Triclinic YBr2Cl from first principles

YBr2Cl was modelled from ScBr3 (R-3) by replacing 33.3% of the Br by Cl in an ordered pattern, then replacing Sc by Y.

The geometry is from r2SCAN+D3(BJ) (our DFT code, 500 eV cutoff). Values from the hybrid HSE06+D3(BJ) (our DFT code) and rVV10 (our DFT code) follow a separate relaxation.

Computing times, on virtual CPUs of a shared AMD EPYC server
Method | k-points | One run
r2SCAN+D3(BJ) (our DFT code) | 7×7×7 | 3 min on 2 CPUs
r2SCAN+D3(BJ) (VASP) | 7×7×7 | not given
rVV10 (our DFT code) | 7×7×7 | 3.1 min on 1 CPU
r2SCAN (our DFT code) | 7×7×7 | 2.4 min on 2 CPUs
HLE17 (VASP) | 7×7×7 | not given
PBE0 (VASP) | 3×3×3 | not given
HSE06+D3(BJ) (our DFT code) | 3×3×3 | 95 s on 1 CPU
One run is the wall time to compute the 8-atom cell from scratch, at fixed geometry with those k-points, plus any analysis of its bands, orbitals and charges, which differs between methods. Semilocal runs correct the energies, forces and stresses of PBE0 (VASP) and HSE06+D3(BJ) (our DFT code) for a coarse k-mesh, and a single run's time leaves them out.

The formation energy's elemental references include the Br2 molecule. HSE06+D3(BJ) (our DFT code): In tests on layered crystals, this functional made a layer's own lattice about 1% too small, and put the layers about 3% too close. The HSE06+D3(BJ) k-mesh is coarse, which can put its gap about 0.05 eV off.

Property | Method and value
Band gap (eV) | r2SCAN+D3(BJ) gives 4.43, HSE06+D3(BJ) gives 5.03, rVV10 gives 3.65
Formation energy (eV/atom) | r2SCAN+D3(BJ) gives −2.472, HSE06+D3(BJ) gives −2.418, rVV10 gives −2.295
Volume per atom (Å³) | r2SCAN+D3(BJ) gives 33.44, HSE06+D3(BJ) gives 31.92, rVV10 gives 32.96
Bulk modulus (GPa) | rVV10 gives 13

In r2SCAN+D3(BJ) the gap is indirect; the valence edge is mainly Br p; the conduction edge is mainly Y d.

At 0 K, r2SCAN+D3(BJ) finds no imaginary vibration at the zone centre.

The crystal is triclinic (P1). Its primitive cell in fractional coordinates:
a, b, c = 7.47, 7.5, 7.48 Å; α, β, γ = 55.99°, 56.04°, 55.41°
Y 0.8346 0.8353 0.8305
Y 0.169 0.1703 0.1594
Br 0.9377 0.2343 0.581
Br 0.071 0.7667 0.4113
Br 0.7618 0.4209 0.0603
Br 0.5877 0.9363 0.2336
Cl 0.2136 0.5753 0.9391
Cl 0.4245 0.0608 0.7848